Crystal record: TbNi5Hg (R-3m)

The starting structure is that of EuCu5In (R-3m), with Eu replaced by Tb, Cu replaced by Ni, and In replaced by Hg.

VASP relaxed the atoms and the lattice in PBE, with PBE PAW potentials (Ni_pv, Tb_3, Hg), a 520 eV cutoff, Gaussian smearing of 0.1 eV and 6×6×6 k-points along the computed cell's own vectors. The spins are collinear and spin–orbit coupling is left out, so no moment has an orbital part. An atom's moment is the part within a sphere round it, so the atoms' moments needn't add up to the cell's. In a test, a search of spin orders like the one below ended with antiparallel spins for three in four known antiferromagnets, and with parallel ones for seven in eight ferromagnets.

Computing times, on virtual CPUs of a shared Intel Xeon server
Method | k-points | Work | Runs | Total CPU time
PBE (VASP) | 6×6×6 | 1 cell of 14 atoms, relaxed | 6 | 20 h
A total includes any relaxation, mostly from another method's geometry, and further runs for band edges, spin states, other properties or references, whose cells and meshes can differ.

The 4f electrons of Tb are frozen in the core, as in Tb³⁺, so no computed moment includes theirs. By Hund's rules the free ion has 9 μB, from spin and orbit together, and a crystal's field can lower that. The PBE formation energy is against the pure elements, each relaxed by the same method, and has no fitted corrections. In a test on known compounds, such values lay typically 0.05 eV per atom from measured enthalpies, and over 0.18 in one case of ten. It doesn't show whether the crystal is stable against other compounds.

Property | Method and value
Net spin moment of the 14-atom cell, without the 4f electrons of Tb | PBE gives 2.46 μB
Formation energy | PBE gives −0.236 eV/atom
Volume | PBE gives 14.43 Å³ per atom

In PBE the state given has parallel spins, and no gap or one of under 0.1 eV. Its spins started with sizes of 1.5 μB on Ni. The crystal was first relaxed from a start with parallel spins, and two other patterns of signs were then tried at that geometry. The first state is the one given. The nearest other had antiparallel spins that cancel, and lay 1 meV per atom of Ni above it. So small a difference leaves the true order open. The relaxation kept the symmetry of the atoms and their starting spins. Any distortions of under 0.02 Å were then averaged out.

The crystal is trigonal (R-3m). Its 14-atom cell in POSCAR format:
TbNi5Hg
1.0
-4.8675 0 0
2.4338 -4.2154 0
2.4338 1.4051 9.8438
Ni Tb Hg
10 2 2
Direct
0.3332 0.1666 0.4998
0.6668 0.8334 0.5002
0.3992 0.6996 0.0988
0.6008 0.3004 0.9012
0.868 0.934 0.2985
0.3645 0.934 0.2985
0.3645 0.4305 0.2985
0.6355 0.5695 0.7015
0.6355 0.066 0.7015
0.132 0.066 0.7015
0 0 0
0 0.5 0.5
0.7767 0.3883 0.165
0.2233 0.6117 0.835

Spin moments in μB, without the 4f electrons of Tb, in the same order of atoms:
PBE: 0.32 0.32 0.10 0.10 0.32 0.32 0.32 0.32 0.32 0.32 −0.05 −0.06 −0.01 −0.01